Relaxed structures: Pb2SbNbO6

Biaxial strain was applied to Pb2SbNbO6 in the (010) plane. Positive strain is tensile. Indices refer to the conventional cell of the ordered crystal (Amm2). The atoms and the rest of the lattice relaxed, so that the only stress is the imposed one.

Pb2SbNbO6 (Amm2), unstable to distortion according to a learned potential, relaxed in PBE (Quantum ESPRESSO):
{"group": "Amm2", "cell": {"a": 8.003, "b": 6.229, "c": 7.726}, "sites": [["Nb", "2b", 0.5, 0, 0.4661], ["O", "4c", 0.2866, 0, 0.5777], ["O", "4d", 0, 0.2466, 0.3379], ["O", "4e", 0.5, 0.2371, 0.3265], ["Pb", "4c", 0.2384, 0, 0.8806], ["Sb", "2a", 0, 0, 0.5026]]}

Pb2SbNbO6 (Amm2), -1% biaxial strain in the (010) plane, relaxed in PBE (Quantum ESPRESSO):
{"group": "Amm2", "cell": {"a": 7.919, "b": 6.263, "c": 7.674}, "sites": [["Nb", "2b", 0.5, 0, 0.4636], ["O", "4c", 0.2864, 0, 0.5782], ["O", "4d", 0, 0.2466, 0.3378], ["O", "4e", 0.5, 0.2366, 0.3236], ["Pb", "4c", 0.239, 0, 0.8839], ["Sb", "2a", 0, 0, 0.5034]]}

Pb2SbNbO6 (Amm2), +1% biaxial strain in the (010) plane, relaxed in PBE (Quantum ESPRESSO):
{"group": "Amm2", "cell": {"a": 8.079, "b": 6.202, "c": 7.829}, "sites": [["Nb", "2b", 0.5, 0, 0.4678], ["O", "4c", 0.2874, 0, 0.577], ["O", "4d", 0, 0.2463, 0.3396], ["O", "4e", 0.5, 0.2377, 0.3298], ["Pb", "4c", 0.2384, 0, 0.8756], ["Sb", "2a", 0, 0, 0.5021]]}

Pb2SbNbO6 (Amm2), +2% biaxial strain in the (010) plane, relaxed in PBE (Quantum ESPRESSO):
{"group": "Amm2", "cell": {"a": 8.159, "b": 6.172, "c": 7.906}, "sites": [["Nb", "2b", 0.5, 0, 0.4698], ["O", "4c", 0.2881, 0, 0.5766], ["O", "4d", 0, 0.2463, 0.3403], ["O", "4e", 0.5, 0.2383, 0.3329], ["Pb", "4c", 0.2383, 0, 0.8716], ["Sb", "2a", 0, 0, 0.5013]]}

Pb2SbNbO6 (Amm2), +2% biaxial strain in the (010) plane, other dimensions held, relaxed in PBE (Quantum ESPRESSO):
{"group": "Amm2", "cell": {"a": 8.159, "b": 6.233, "c": 7.906}, "sites": [["Nb", "2b", 0.5, 0, 0.4691], ["O", "4c", 0.2885, 0, 0.5767], ["O", "4d", 0, 0.2459, 0.3413], ["O", "4e", 0.5, 0.2371, 0.3332], ["Pb", "4c", 0.2384, 0, 0.8709], ["Sb", "2a", 0, 0, 0.5006]]}
